Monoclinic Co10CuRu from first principles

This crystal was derived from Co5Ni (Amm2) by replacing 50% of the Ni by Cu in an ordered pattern, then replacing Ni by Ru.

VASP relaxed the cell in PBEsol, with PBE PAW potentials (Co, Cu, Ru_pv), a 500 eV cutoff, Gaussian smearing of 0.1 eV. That geometry also served for r2SCAN (VASP). A copy was also relaxed with the machine-learned potential PET-OMat-S.

Computing times, on virtual CPUs of a shared Intel Xeon server
Method | k-points | One run
PBEsol (VASP) | 8×8×5 | 3.8 min on 16 CPUs
r2SCAN (VASP) | 8×8×5 | 9.6 min on 16 CPUs
PET-OMat-S | n/a | under 1 s on 1 CPU
One run is the wall time to compute the 12-atom cell from scratch, at fixed geometry with those k-points, plus any analysis of its bands, orbitals and charges, which differs between methods.

The density of states is a broadened average over interpolated bands, and can be 20% or more from the value at the Fermi level itself. The spins were started parallel, and another order may lie lower.

Monoclinic, Cm (No. 8), with a = 4.969 Å, b = 7.983 Å, c = 6.578 Å, β = 100.9°
Co 4b (0.250, 0.250, 0.002), 4b (0.082, 0.250, 0.330), 4b (0.419, 0.250, 0.673), 2a (0.697, 0, 0.785), 2a (0.198, 0, 0.787), 2a (0.528, 0, 0.107), 2a (0.025, 0, 0.108)
Cu 2a (0.861, 0, 0.446)
Ru 2a (0.361, 0, 0.445)

Property | PBEsol | PET-OMat-S | r2SCAN
Formation energy (eV/atom) | 0.095 | 0.090 | n/a
Spin moment per atom (μB) | 1.25 | n/a | 1.53
Volume per atom (Å³) | 10.68 | 11.16 | n/a
Bulk modulus (GPa) | n/a | 166 | n/a
Density of states within 0.4 eV of E_F (states/eV per atom) | 1.20 | n/a | 0.86

It has no band gap in PBEsol, and the states at the Fermi level are mainly Co d.

At 0 K, PET-OMat-S finds no imaginary vibration in a supercell of 48 atoms. In PBEsol it is unstable against its elements.